Relaxed structures: Fe3N

One point defect at a time was put into Fe3N: N vacancy; Fe-on-N antisite; C interstitial. The perfect cell has 24 atoms. Its lattice was held, and the atoms relaxed.

A neutral N vacancy in Fe3N (P6322), 24-atom cell, spin-polarized, relaxed in PBEsol (VASP):
{"group": "R32", "cell": {"a": 7.931, "c": 12.793}, "sites": [["Fe", "18f", 0.1055, 0.2184, 0.5813], ["Fe", "18f", 0.107, 0.2248, 0.2502], ["Fe", "18f", 0.1077, 0.5515, 0.5835], ["N", "6c", 0, 0, 0.1667], ["N", "9d", 0, 0.6626, 0]]}

A neutral Fe-on-N antisite in Fe3N (P6322), 24-atom cell, spin-polarized, relaxed in PBEsol (VASP):
{"group": "R32", "cell": {"a": 7.931, "c": 12.793}, "sites": [["Fe", "3b", 0, 0, 0.5], ["Fe", "18f", 0.0745, 0.5064, 0.2644], ["Fe", "18f", 0.1019, 0.553, 0.917], ["Fe", "18f", 0.1063, 0.8851, 0.9081], ["N", "6c", 0, 0, 0.1756], ["N", "9d", 0, 0.6724, 0]]}

A neutral C interstitial in Fe3N (P6322), 24-atom cell, spin-polarized, relaxed in PBEsol (VASP):
{"group": "R32", "cell": {"a": 7.931, "c": 12.793}, "sites": [["C", "3b", 0, 0, 0.5], ["Fe", "18f", 0.1032, 0.2132, 0.9153], ["Fe", "18f", 0.1065, 0.2154, 0.2503], ["Fe", "18f", 0.1069, 0.5575, 0.2505], ["N", "9d", 0, 0.3308, 0], ["N", "9e", 0, 0.657, 0.5]]}
